Trigonal Pd3Si2 from first principles

This crystal was derived from Ir3Si2 (P-3m1) by replacing Ir by Pd.

Structure relaxed by r2SCAN in our DFT code. Relaxed separately: PBEsol (our DFT code).

Computing times, on virtual CPUs of a shared AMD EPYC server
Method | k-points | One run
r2SCAN (our DFT code) | 10×10×7 | 29 s on 1 CPU
PBEsol (our DFT code) | 10×10×7 | 17 s on 1 CPU
MS-PBEl (VASP) | 10×10×7 | not given
SCAN (VASP) | 10×10×7 | not given
HSE06 (our DFT code) | 8×8×6 | 61 s on 2 CPUs
One run is the wall time to compute the 5-atom cell from scratch, at fixed geometry with those k-points, plus any analysis of its bands, orbitals and charges, which differs between methods.

The plasma energy is the unscreened one, from the bands' slopes on the Fermi surface, which was sampled on a fine grid of its own, and not on the k-mesh. It is not the plasmon's energy, which is shifted by transitions between bands. Among metals that have been measured, Drude fits to optical data mostly come within 10% of such values for simple and noble metals. They are up to about 40% lower for transition metals and their compounds, and lower still for strongly correlated ones. The mean over directions is a root mean square. The product ρλ of resistivity and mean free path follows from the Fermi surface alone, which was sampled on a fine grid of its own, and not on the k-mesh. It assumes one mean free path λ for all electrons, and gives neither ρ nor λ by itself. The smaller it is, the less resistivity a thin film's or wire's surfaces add. As a guide to real films it is rough: among metals that have been measured, fits to resistivity against thickness match it for some, and are larger for most, at times tenfold. The mean over directions is a harmonic one.

Property | Method and value
Formation energy (eV/atom) | r2SCAN gives −0.463, PBEsol gives −0.542
Volume per atom (Å³) | r2SCAN gives 14.98, PBEsol gives 14.78
Drude plasma energy (mean over directions), in eV | r2SCAN gives 6.93, PBEsol gives 6.70
Resistivity times mean free path, ρλ (mean over directions), in 10⁻¹⁶ Ω m² | r2SCAN gives 8.12, PBEsol gives 8.11

It has no band gap in r2SCAN. It has none in HSE06 either.

At 0 K, PBEsol in the program VASP finds no imaginary vibration at the zone centre.

data_Pd3Si2
_symmetry_space_group_name_H-M 'P-3m1'
_symmetry_Int_Tables_number 164
_cell_length_a 4.099
_cell_length_b 4.099
_cell_length_c 5.146
_cell_angle_alpha 90
_cell_angle_beta 90
_cell_angle_gamma 120
loop_
_atom_site_label
_atom_site_fract_x
_atom_site_fract_y
_atom_site_fract_z
Si1 0.6667 0.3333 0.1933
Pd1 0 0 0
Pd2 0.3333 0.6667 0.3247